Crystal record: CAl4Cl6O (R3m)

CAl4Cl6O was derived from CB4Cl6O (R3m) by replacing B by Al.

Method
We optimised the atoms and lattice with plane-wave r2SCAN+rVV10 in VASP, keeping the symmetry. We then ran the hybrid HSE06 (VASP) and the hybrid DD-PBE0 (VASP) on the result. For comparison we relaxed it with rev-vdW-DF2 (VASP).

Computing times, on virtual CPUs of a shared AMD EPYC server
Method | k-points | One run
r2SCAN+rVV10 (VASP) | 4×4×4 | 3.8 min on 2 CPUs
rev-vdW-DF2 (VASP) | 4×4×4 | 1.9 min on 2 CPUs
DD-PBE0 (VASP) | 2×2×2 | 5 min on 2 CPUs
HSE06 (VASP) | 2×2×2 | 3 min on 2 CPUs
One run is the wall time to compute the 12-atom cell from scratch, at fixed geometry with those k-points, plus any analysis of its bands, orbitals and charges, which differs between methods. One run of DD-PBE0 (VASP) leaves out the run for its permittivity.

An atom moved by 1.3 Å as the cell relaxed, so its bonds may not be those that it was built with. A machine-learned potential finds that this structure, once disturbed, distorts and gains at least 67 meV per atom. The formation energy's elemental references include diamond-cubic C. DD-PBE0 is a dielectric-dependent global hybrid on PBE, whose share of exact exchange is 1/ε∞. By the cell's electronic permittivity in PBEsol, 1/ε∞ is 27.6%.

Structure
The crystal is trigonal (R3m). Its primitive cell in extended XYZ format, in Å:
12
Lattice="6.1948 3.5766 2.3199 -6.1948 3.5766 2.3199 0 -7.1532 2.3199" pbc="T T T"
Al 0 0 6.497
Al -4.006 2.313 1.768
Al 0 -4.626 1.768
Al 4.006 2.313 1.768
C 0 0 1.546
O 0 0 2.687
Cl 3.106 -1.793 4.536
Cl 0 3.586 4.536
Cl -3.106 -1.793 4.536
Cl -2.85 1.646 3.391
Cl 0 -3.291 3.391
Cl 2.85 1.646 3.391

Properties
Property | r2SCAN+rVV10 | HSE06 | rev-vdW-DF2 | DD-PBE0
Band gap (eV) | 2.74 | 3.35 | 2.38 | 4.23
Formation energy (eV/atom) | −1.074 | n/a | −1.037 | n/a
Volume per atom (Å³) | 25.70 | n/a | 25.83 | n/a
Harmonic-mean electron mass (m_e) | 1.521 | n/a | 1.465 | n/a

In r2SCAN+rVV10 the gap is nearly direct; the valence edge is mainly Cl p and Al p.